Crystal record: TaNbCr2Al2C2 (P3m1)

This crystal was derived from NbCrAlC (P63mc; itself made from Nb2AlC by substitution) by making a 1 + 1 superlattice of Nb and Mo (0001) planes (on the ordered crystal's own axes), then replacing Mo by Ta.

The geometry is from LDA (VASP, 520 eV cutoff) under symmetry constraints. Values from the machine-learned potential SevenNet-l3i5 follow a separate relaxation.

Computing times, on virtual CPUs of a shared server
Method | k-points | One run
LDA (VASP) | 14×14×3 | not given
rSCAN (GPAW) | 14×14×3 | 4.5 min on 4 CPUs
SevenNet-l3i5 | n/a | under 1 s on 1 CPU
One run is the wall time to compute the 8-atom cell from scratch, at fixed geometry with those k-points, plus any analysis of its bands, orbitals and charges, which differs between methods.

The density of states is a broadened average over interpolated bands, and can be 20% or more from the value at the Fermi level itself. The properties listed below are for a state with no moment on Cr. The formation energy's elemental references include diamond-cubic C.

Property | Method and value
Formation energy (eV/atom) | LDA gives −0.348, SevenNet-l3i5 gives −0.321
Volume per atom (Å³) | LDA gives 12.35, SevenNet-l3i5 gives 13.18
Bulk modulus (GPa) | SevenNet-l3i5 gives 163
Density of states at E_F (states/eV per atom) | LDA gives 0.52

It has no band gap in LDA, and the states at the Fermi level are mainly Cr d.

At 0 K, SevenNet-l3i5 finds no imaginary vibration in a supercell of 32 atoms.

The crystal is trigonal (P3m1). Its primitive cell in fractional coordinates:
a, b, c = 2.957, 2.957, 13.046 Å; α, β, γ = 90°, 90°, 120°
C 0 0 0.0125
C 0 0 0.5136
Al 0.3333 0.6667 0.7385
Al 0.6667 0.3333 0.2387
Cr 0.3333 0.6667 0.0853
Cr 0.6667 0.3333 0.5863
Ta 0.6667 0.3333 0.9121
Nb 0.3333 0.6667 0.413